Relaxed structures: Hf2Ti2Si3Ge

Shear strain was applied to Hf2Ti2Si3Ge between [001] and [010]. The strain is the decrease of the right angle between them, in hundredths of a radian. Indices refer to the conventional cell of the ordered crystal (Pm). Only the atoms relaxed in the strained cells.

Hf2Ti2Si3Ge (Pm), relaxed in PBE (VASP):
{"group": "Pm", "cell": {"a": 5.168, "b": 3.744, "c": 6.791, "beta": 90.89}, "sites": [["Ge", "1b", 0.8596, 0.5, 0.2122], ["Hf", "1a", 0.8254, 0, 0.9221], ["Hf", "1b", 0.5699, 0.5, 0.5742], ["Si", "1a", 0.3353, 0, 0.7986], ["Si", "1a", 0.5377, 0, 0.2881], ["Si", "1b", 0.0619, 0.5, 0.702], ["Ti", "1a", 0.0719, 0, 0.4349], ["Ti", "1b", 0.3323, 0.5, 0.0678]]}

Hf2Ti2Si3Ge (Pm), +1.8% shear strain between [001] and [010], relaxed in PBE (VASP):
8
Lattice="-0.0806 -0.0007 -5.1678 -0.0337 -3.7437 0 -6.7908 -0.0611 0" pbc="T T T"
Ge -5.435 -1.923 -4.442
Hf -0.595 -0.005 -4.265
Hf -2.954 -1.898 -2.946
Si -4.911 -3.785 -2.779
Ti -6.374 -1.931 -1.717
Si -1.395 -0.015 -1.732
Ti -3.877 -3.777 -0.372
Si -2.045 -1.888 -0.32

Hf2Ti2Si3Ge (Pm), +3.6% shear strain between [001] and [010], relaxed in PBE (VASP):
8
Lattice="-0.0806 -0.0014 -5.1678 -0.0674 -3.7437 0 -6.7908 -0.1222 0" pbc="T T T"
Ge -5.452 -1.974 -4.44
Hf -0.596 -0.011 -4.264
Hf -2.97 -1.924 -2.947
Si -4.945 -3.827 -2.78
Ti -6.39 -1.99 -1.715
Si -1.396 -0.03 -1.731
Ti -3.912 -3.81 -0.374
Si -2.061 -1.904 -0.321

Hf2Ti2Si3Ge (Pm), +5.4% shear strain between [001] and [010], relaxed in PBE (VASP):
8
Lattice="-0.0806 -0.0022 -5.1678 -0.1011 -3.7437 0 -6.7908 -0.1834 0" pbc="T T T"
Ge -5.468 -2.025 -4.438
Hf -0.598 -0.016 -4.262
Hf -2.986 -1.951 -2.949
Si -4.98 -3.869 -2.782
Ti -6.405 -2.049 -1.712
Si -1.397 -0.045 -1.73
Ti -3.947 -3.842 -0.378
Si -2.077 -1.919 -0.323
